Relaxed structures: CuAgN2C2O2

The C and O atoms of CuAgN2C2O2 were arranged in different patterns on the sites that they share. All patterns used one cell of 16 atoms with 8 of these sites, and the atoms and the lattice relaxed.

CuAgN2C2O2 (P-1), relaxed in r2SCAN+D3(BJ) (VASP):
{"group": "P-1", "cell": {"a": 3.954, "b": 5.42, "c": 5.543, "alpha": 89.4, "beta": 69.11, "gamma": 89.97}, "sites": [["Ag", "1c", 0, 0.5, 0], ["C", "2i", 0.1491, 0.1984, 0.7018], ["Cu", "1a", 0, 0, 0], ["N", "2i", 0.2611, 0.2399, 0.4779], ["O", "2i", 0.3797, 0.2778, 0.2406]]}

CuAgN2C2O2 (P-1), relaxed in rev-vdW-DF2 (VASP):
{"group": "P-1", "cell": {"a": 4.167, "b": 5.411, "c": 5.586, "alpha": 89.56, "beta": 68.14, "gamma": 90.0}, "sites": [["Ag", "1c", 0, 0.5, 0], ["C", "2i", 0.1481, 0.2037, 0.7038], ["Cu", "1a", 0, 0, 0], ["N", "2i", 0.2612, 0.241, 0.4779], ["O", "2i", 0.3799, 0.2771, 0.2407]]}

CuAgN2C2O2 (P-1), P-1 order with 100% unlike pairs, relaxed in rev-vdW-DF2 (VASP):
{"group": "P-1", "cell": {"a": 5.607, "b": 6.329, "c": 6.566, "alpha": 81.88, "beta": 89.15, "gamma": 79.58}, "sites": [["Ag", "1c", 0, 0.5, 0], ["Ag", "1g", 0, 0.5, 0.5], ["C", "2i", 0.16, 0.7781, 0.3616], ["C", "2i", 0.3266, 0.2545, 0.0032], ["Cu", "2i", 0.1309, 0.1686, 0.798], ["N", "2i", 0.3633, 0.7827, 0.4063], ["N", "2i", 0.4771, 0.7845, 0.921], ["O", "2i", 0.2691, 0.8284, 0.8413], ["O", "2i", 0.4272, 0.21, 0.5429]]}

CuAgN2C2O2 (P-1), P-1 order with 0% unlike pairs, relaxed in r2SCAN+D3(BJ) (VASP):
{"group": "P-1", "cell": {"a": 5.371, "b": 6.43, "c": 6.624, "alpha": 109.95, "beta": 113.27, "gamma": 97.21}, "sites": [["Ag", "1b", 0, 0, 0.5], ["Ag", "1c", 0, 0.5, 0], ["C", "2i", 0.1812, 0.6583, 0.4205], ["C", "2i", 0.2918, 0.2076, 0.4172], ["Cu", "2i", 0.0171, 0.6668, 0.6611], ["N", "2i", 0.427, 0.2056, 0.928], ["N", "2i", 0.4538, 0.7342, 0.5074], ["O", "2i", 0.3288, 0.8273, 0.015], ["O", "2i", 0.4117, 0.3621, 0.0907]]}

CuAgN2C2O2 (P-1), P-1 order with 0% unlike pairs, relaxed in rev-vdW-DF2 (VASP):
{"group": "P-1", "cell": {"a": 5.403, "b": 6.518, "c": 6.605, "alpha": 109.71, "beta": 113.31, "gamma": 97.49}, "sites": [["Ag", "1b", 0, 0, 0.5], ["Ag", "1c", 0, 0.5, 0], ["C", "2i", 0.1837, 0.6549, 0.4188], ["C", "2i", 0.2901, 0.2084, 0.4183], ["Cu", "2i", 0.0192, 0.6675, 0.6618], ["N", "2i", 0.4217, 0.2045, 0.9244], ["N", "2i", 0.4555, 0.7317, 0.5061], ["O", "2i", 0.3354, 0.8302, 0.0204], ["O", "2i", 0.4101, 0.3618, 0.0883]]}
